Crystal record: Ta2W3Ge2Si8 (Fmm2)

The starting structure is that of WSi2 (I4/mmm), with 1/5 of the Si replaced by Ge and 2/5 of the W replaced by Ta in one ordered arrangement.

How was it computed?
Structure relaxed by r2SCAN in our DFT code. Relaxed separately: PBEsol (our DFT code) and the machine-learned potential SevenNet-l3i5.

Computing times, on virtual CPUs of a shared Intel Xeon (Granite Rapids) server
Method | k-points | One run
r2SCAN (our DFT code) | 8×8×8 | 2.1 min on 8 CPUs
r2SCAN (VASP) | 8×8×8 | not given
PBEsol (our DFT code) | 8×8×8 | 2.2 min on 4 CPUs
r2SCAN+rVV10 (our DFT code) | 8×8×8 | 1.9 min on 4 CPUs
SevenNet-l3i5 | n/a | under 1 s on 1 CPU
One run is the wall time to compute the 15-atom cell from scratch, at fixed geometry with those k-points, plus any analysis of its bands, orbitals and charges, which differs between methods.

The density of states is a broadened average over interpolated bands, and can be 20% or more from the value at the Fermi level itself. The k-mesh alone can make changes of about 3% in the density of states, so its trend here is hardly resolved.

Where are the atoms?
The crystal is orthorhombic (Fmm2). Its primitive cell in POSCAR format:
Ta2W3Ge2Si8
1.0
-2.3046 0 -3.9974
2.3046 0 -3.9974
-2.3046 -11.5179 0
Si Ge Ta W
8 2 2 3
Direct
0.6669 0.6669 0
0.3351 0.3351 0
0.2634 0.0666 0.8032
0.9344 0.7349 0.8005
0.8631 0.4643 0.6013
0.4643 0.8631 0.3987
0.0666 0.2634 0.1968
0.7349 0.9344 0.1995
0.5335 0.1329 0.5994
0.1329 0.5335 0.4006
0.6003 0.4019 0.8016
0.4019 0.6003 0.1984
0 0 0
0.2008 0.8017 0.6009
0.8017 0.2008 0.3991

What does the calculation predict?
Method | Formation energy (eV/atom) | Bulk modulus (GPa) | Density of states within 0.4 eV of E_F (states/eV per atom)
r2SCAN | −0.245 | n/a | 0.24
PBEsol | −0.389 | n/a | 0.26
SevenNet-l3i5 | −0.291 | 207 | n/a

What is known of its stability?
At 0 K, SevenNet-l3i5 finds no imaginary vibration in a supercell of 60 atoms.